Crystal record: Cd6ZnTe7 (R3m)

Cd6ZnTe7 was built from Cd6ZnS7 (R3m; itself made from CdS by substitution) by replacing S by Te.

How was it computed?
Structure relaxed by r2SCAN in our DFT code. Also run on that structure: the hybrid HSE06 (our DFT code).

Computing times, on virtual CPUs of a shared AMD EPYC server
Method | k-points | One run
r2SCAN (our DFT code) | 6×6×6 | 2.5 min on 2 CPUs
r2SCAN+rVV10 (our DFT code) | 6×6×6 | 69 s on 4 CPUs
HSE06 (our DFT code) | 4×4×4 | 84 s on 8 CPUs
B3LYP+SOC (our DFT code) | 4×4×4 | 7.1 min on 16 CPUs
One run is the wall time to compute the 14-atom cell from scratch, at fixed geometry with those k-points, plus any analysis of its bands, orbitals and charges, which differs between methods.

Spin-orbit coupling is left out of the properties listed below, though the crystal holds Te. For the thermal conductivity, force constants were fitted to randomly displaced supercells, with k-meshes of their own, for the phonons' Boltzmann equation with three-phonon, four-phonon and isotope scattering. The crystal is perfect, ordered and at its 0 K volume, and conduction and scattering by electrons are left out. With r2SCAN or PBEsol, half of about 90 measured crystals came within a fifth and nine in ten within a factor of 2, not counting the softest and most anharmonic, for which no value is given. Heat that tunnels between modes is added, by Wigner's formula. Where no program gave Born charges under r2SCAN, PBEsol's were used, which in eleven tests changed a value by up to 4%. A random alloy can conduct several times less than an ordered one, and tens of times less if its masses differ widely. A learned potential lacks long-range dipole forces, and is typically 10 to 25% from DFT.

Where are the atoms?
The crystal is trigonal, R3m (No. 160, hexagonal axes), with a = 4.590 Å, c = 78.937 Å. Its sites are Te 3a (0, 0, 0.9629), 3a (0, 0, 0.2478), 3a (0, 0, 0.5380), 3a (0, 0, 0.8230), 3a (0, 0, 0.1080), 3a (0, 0, 0.3930), 3a (0, 0, 0.6779); Zn 3a (0, 0, 0.5715); Cd 3a (0, 0, 0.9988), 3a (0, 0, 0.2837), 3a (0, 0, 0.8589), 3a (0, 0, 0.1439), 3a (0, 0, 0.4288), 3a (0, 0, 0.7138).

What is known of its stability?
At 0 K, r2SCAN finds no imaginary vibration at the zone centre.

What does the calculation predict?
Method | Band gap (eV) | Formation energy (eV/atom) | Volume per atom (Å³) | Mean lattice thermal conductivity at 300 K (W/(m K))
r2SCAN | 1.14 | −0.556 | 34.29 | 3.91
HSE06 | 1.52 | n/a | n/a | n/a

In r2SCAN the gap is direct; the valence edge is mainly Te p; the conduction edge is mainly Cd s, Te s and Zn s. AM05 in the program VASP disagrees on the band gap, giving 0.62 eV. PBEsol in our DFT code disagrees on the band gap, giving 0.63 eV.

What has been measured?
The measured band gap is 1.583 eV at 300 K (Yang et al., 2002; one of 2 reports; on samples of about this composition whose sites are disordered), while HSE06 gives 1.52 eV.